Computed properties of Hf4RuZn3 (P4/mmm)

The starting structure is a calculated one from the Alexandria database (agm005983420).

Our DFT code relaxed the cell in r2SCAN, with our DFT code's soft PAW datasets, plane waves to 500 eV, Gaussian smearing of 0.1 eV. That geometry also served for the hybrid HSE06 (our DFT code). A copy was also relaxed with PBEsol (our DFT code) and the machine-learned potential PET-OMAD-S.

Computing times, on virtual CPUs of a shared AMD EPYC server
Method | k-points | One run
r2SCAN (our DFT code) | 11×11×3 | 53 s on 1 CPU
r2SCAN (VASP) | 11×11×3 | not given
PBEsol (our DFT code) | 11×11×3 | 38 s on 1 CPU
HSE06 (our DFT code) | 10×10×3 | 60 s on 8 CPUs
HSEsol (our DFT code) | 10×10×3 | 39 s on 8 CPUs
PET-OMAD-S | n/a | under 1 s on 1 CPU
One run is the wall time to compute the 8-atom cell from scratch, at fixed geometry with those k-points, plus any analysis of its bands, orbitals and charges, which differs between methods.

HSE06 tends to make a metal's bands too wide and its moments too large, so a GGA is often nearer to measurement. The density of states is a broadened average over interpolated bands, and can be 20% or more from the value at the Fermi level itself.

Property | r2SCAN | HSE06 | PBEsol | PET-OMAD-S
Formation energy (eV/atom) | −0.376 | n/a | −0.340 | −0.342
Volume per atom (Å³) | 17.44 | n/a | 17.09 | 17.21
Bulk modulus (GPa) | n/a | n/a | 144 | 130
Density of states at E_F (states/eV per atom) | 0.32 | 0.21 | 0.39 | n/a
Shear modulus (GPa) | n/a | n/a | 59 | 52
Debye temperature from elasticity (K) | n/a | n/a | 285 | 266
Highest phonon at Γ (cm⁻¹) | n/a | n/a | 183 | 178

It has no band gap in r2SCAN, and the states at the Fermi level are mainly Hf d. It has none in HSE06 or HSEsol either.

At 0 K, PBEsol finds no imaginary vibration at the zone centre.

The crystal is tetragonal (P4/mmm). Its primitive cell in fractional coordinates:
a, b, c = 3.253, 3.253, 13.19 Å; α, β, γ = 90°, 90°, 90°
Zn 0.5 0.5 0.5
Zn 0.5 0.5 0.2494
Zn 0.5 0.5 0.7506
Ru 0.5 0.5 0
Hf 0 0 0.1216
Hf 0 0 0.8784
Hf 0 0 0.3743
Hf 0 0 0.6257